Monoclinic Ni3In2Bi2 from first principles

The starting structure is that of Ni3Sn4 (C2/m), with Sn replaced by equal parts of In and Bi in one ordered arrangement.

How was it computed?
The geometry is from PBEsol (VASP, 450 eV cutoff) under symmetry constraints. Values from the machine-learned potential SevenNet-0 follow a separate relaxation.

Computing times, on virtual CPUs of a shared server
Method | k-points | One run
PBEsol (VASP) | 10×10×8 | 2.6 min on 8 CPUs
SevenNet-0 | n/a | under 1 s on 1 CPU
One run is the wall time to compute the 7-atom cell from scratch, at fixed geometry with those k-points, plus any analysis of its bands, orbitals and charges, which differs between methods.

The density of states is a broadened average over interpolated bands, and can be 20% or more from the value at the Fermi level itself. The properties listed below are for a state with no moment on Ni.

What does the calculation predict?
Formation energy (eV/atom): PBEsol gives −0.072, SevenNet-0 gives −0.079
Volume per atom (Å³): PBEsol gives 18.97, SevenNet-0 gives 19.59
Bulk modulus (GPa): SevenNet-0 gives 84
Density of states at E_F (states/eV per atom): PBEsol gives 0.49

It has no band gap in PBEsol, and the states at the Fermi level are mainly Ni d.

What is known of its stability?
At 0 K, SevenNet-0 finds no imaginary vibration in a supercell of 56 atoms.

Where are the atoms?
The crystal is monoclinic (C2/m). Its primitive cell in fractional coordinates:
a, b, c = 6.609, 6.609, 5.378 Å; α, β, γ = 107.01°, 107.01°, 36.44°
Ni 0 0 0
Ni 0.7764 0.7764 0.6702
Ni 0.2236 0.2236 0.3298
In 0.5836 0.5836 0.2836
In 0.4164 0.4164 0.7164
Bi 0.8405 0.8405 0.2105
Bi 0.1595 0.1595 0.7895